Crystal record: Mn3Al2B2 (Cmmm)

The starting structure is a calculated one from the Alexandria database (agm002136711).

How was it computed?
Structure relaxed by PBEsol in the program VASP. Also run on that structure: the hybrid HSE06 (our DFT code) and TASK (VASP). Relaxed separately: r2SCAN (our DFT code).

Computing times, on virtual CPUs of a shared AMD EPYC server
Method | k-points | One run
PBEsol (VASP) | 14×13×13 | not given
r2SCAN (our DFT code) | 14×13×13 | 1.7 min on 2 CPUs
TASK (VASP) | 14×13×13 | not given
HISS (our DFT code) | 13×12×12 | 1.8 min on 16 CPUs
HSE06 (our DFT code) | 13×12×12 | 68 s on 16 CPUs
RPA@PBEsol (VASP) | n/a | not given
One run is the wall time to compute the 7-atom cell from scratch, at fixed geometry with those k-points, plus any analysis of its bands, orbitals and charges, which differs between methods. The RPA's time for a cell covers about twenty starts of its program, on the primitive cell and several k-meshes, which count as one run.

The formation energy's elemental references include antiferromagnetic fcc Mn. HSE06 tends to make a metal's bands too wide and its moments too large, so a GGA is often nearer to measurement. TASK is a meta-GGA for band gaps, whose exchange depends strongly on the kinetic energy density, with LDA correlation. The density of states is a broadened average over interpolated bands, and can be 20% or more from the value at the Fermi level itself. The spins were started parallel.

Where are the atoms?
The crystal is orthorhombic (Cmmm). Its primitive cell in extended XYZ format, in Å:
7
Lattice="0 0 -2.8149 -2.8564 0 0 -1.4282 8.5608 0" pbc="T T T"
B -2.856 4.775 -1.407
B -1.428 3.786 -1.407
Al -2.856 7.055 -1.407
Al -1.428 1.506 -1.407
Mn 0 0 0
Mn -2.856 3.138 0
Mn -1.428 5.423 0

What is known of its stability?
At 0 K, r2SCAN finds no imaginary vibration at the zone centre. The RPA's numerical error is about 5 meV per atom in a crystal with a clear gap and 15 in one without (40 in a magnetic metal), or at times three times that, so it doesn't resolve smaller differences. Its formation energies count from magnetic elements whose own energies can be 0.1 to 0.2 eV per atom off. Per Mn atom, the RPA's numerical error is 2.3 times as large. In RPA@PBEsol (VASP), at the PBEsol geometry and so with some strain energy, this crystal's formation energy from the elements is −0.350 eV/atom, and a state without spin lies 44 meV per Mn atom higher.

What does the calculation predict?
Property | PBEsol | HSE06 | r2SCAN | TASK
Formation energy (eV/atom) | −0.454 | n/a | n/a | n/a
Spin moment per atom (μB) | 0.15 | 0.60 | 0.53 | 1.13
Volume per atom (Å³) | 9.83 | n/a | n/a | n/a
Density of states within 0.4 eV of E_F (states/eV per atom) | 0.67 | 0.23 | 0.40 | 0.46

It has no band gap in PBEsol, and the states at the Fermi level are mainly Mn d. It has none in HISS or HSE06 either.